Relaxed structures: NbAs2

Films of NbAs2 with (100) faces were cut to different thicknesses. Each has the bulk's composition, and bare surfaces. The in-plane lattice was held at the bulk's, and all atoms relaxed.

The (100) surface of NbAs2 (C2/m), 4.1 Å film, relaxed in r2SCAN (VASP):
6
Lattice="7.8349 0 0 0 3.4164 0 0 0 15.5219" pbc="T T F"
As 4.771 1.771 6.122
As 0.701 0.063 6.886
Nb 3.54 0.063 7.662
Nb 6.605 1.771 7.859
As 1.609 1.771 8.636
As 5.374 0.063 9.4

The (100) surface of NbAs2 (C2/m), 4.1 Å film, relaxed in PBEsol (GPAW):
6
Lattice="7.77 0 0 0 3.3619 0 0 0 15.5219" pbc="T T F"
As 4.729 1.743 6.116
As 0.712 0.062 6.874
Nb 3.509 0.062 7.673
Nb 6.552 1.743 7.849
As 1.579 1.743 8.648
As 5.332 0.062 9.406

The (100) surface of NbAs2 (C2/m), 8.1 Å film, relaxed in r2SCAN (VASP):
12
Lattice="7.8349 0 0 0 3.4164 0 0 0 19.5879" pbc="T T F"
As 5.013 1.771 6.47
As 0.495 0.063 6.828
Nb 3.222 0.063 7.115
Nb 7.005 1.771 8.462
As 1.821 1.771 8.554
As 4.979 0.063 9.062
As 7.476 0.063 10.526
As 2.799 1.771 11.034
Nb 5.45 1.771 11.126
Nb 1.398 0.063 12.473
As 4.126 0.063 12.76
As 7.442 1.771 13.118

The (100) surface of NbAs2 (C2/m), 12.2 Å film, relaxed in r2SCAN (VASP):
18
Lattice="7.8349 0 0 0 3.4164 0 0 0 23.6539" pbc="T T F"
As 5.017 1.771 6.472
As 0.504 0.063 6.833
Nb 3.203 0.063 7.08
Nb 7.05 1.771 8.467
As 1.866 1.771 8.589
As 5.012 0.063 8.99
As 7.507 0.063 10.543
As 2.745 1.771 10.97
Nb 5.437 1.771 11.067
Nb 1.493 0.063 12.587
As 4.186 0.063 12.684
As 7.258 1.771 13.111
As 1.919 1.771 14.664
As 5.064 0.063 15.065
Nb 7.716 0.063 15.187
Nb 3.728 1.771 16.574
As 6.427 1.771 16.821
As 1.914 0.063 17.182

The (100) surface of NbAs2 (C2/m), 16.3 Å film, relaxed in r2SCAN (VASP):
24
Lattice="7.8349 0 0 0 3.4164 0 0 0 27.7198" pbc="T T F"
As 4.985 1.771 6.468
As 0.477 0.063 6.774
Nb 3.164 0.063 7.089
Nb 7.044 1.771 8.447
As 1.852 1.771 8.605
As 5.003 0.063 8.978
As 7.509 0.063 10.522
As 2.745 1.771 10.941
Nb 5.438 1.771 11.057
Nb 1.519 0.063 12.578
As 4.2 0.063 12.697
As 7.278 1.771 13.076
As 1.962 1.771 14.644
As 5.041 0.063 15.023
Nb 7.722 0.063 15.142
Nb 3.803 1.771 16.663
As 6.495 1.771 16.779
As 1.732 0.063 17.198
As 4.238 0.063 18.742
As 7.389 1.771 19.114
Nb 2.196 1.771 19.273
Nb 6.077 0.063 20.631
As 0.929 0.063 20.946
As 4.256 1.771 21.252
